Relaxed structures: SnS2

In SnS2, every Sn atom was replaced by V, Ge or Hf. Each began in the structure of SnS2, and the atoms and the lattice relaxed within its symmetry.

VS2 (P42/mnm), relaxed in PBEsol (GPAW):
{"group": "P4_2/mnm", "cell": {"a": 5.672, "c": 3.135}, "sites": [["S", "4f", 0.2063, 0.7937, 0.5], ["V", "2a", 0, 0, 0]]}

GeS2 (P42/mnm), unstable to distortion according to a learned potential, relaxed in PBEsol (GPAW):
{"group": "P4_2/mnm", "cell": {"a": 5.771, "c": 3.507}, "sites": [["Ge", "2a", 0, 0, 0], ["S", "4f", 0.1924, 0.8076, 0.5]]}

HfS2 (P42/mnm), unstable to distortion according to a learned potential, relaxed in PBEsol (GPAW) (doubtful):
{"group": "P4_2/mnm", "cell": {"a": 6.029, "c": 3.657}, "sites": [["Hf", "2a", 0, 0, 0], ["S", "4f", 0.199, 0.801, 0.5]]}

GeS2 (P42/mnm), held on the lattice of SnS2, relaxed in PBEsol (GPAW):
{"group": "P4_2/mnm", "cell": {"a": 6.067, "c": 3.778}, "sites": [["Ge", "2a", 0, 0, 0], ["S", "4f", 0.1854, 0.8146, 0.5]]}
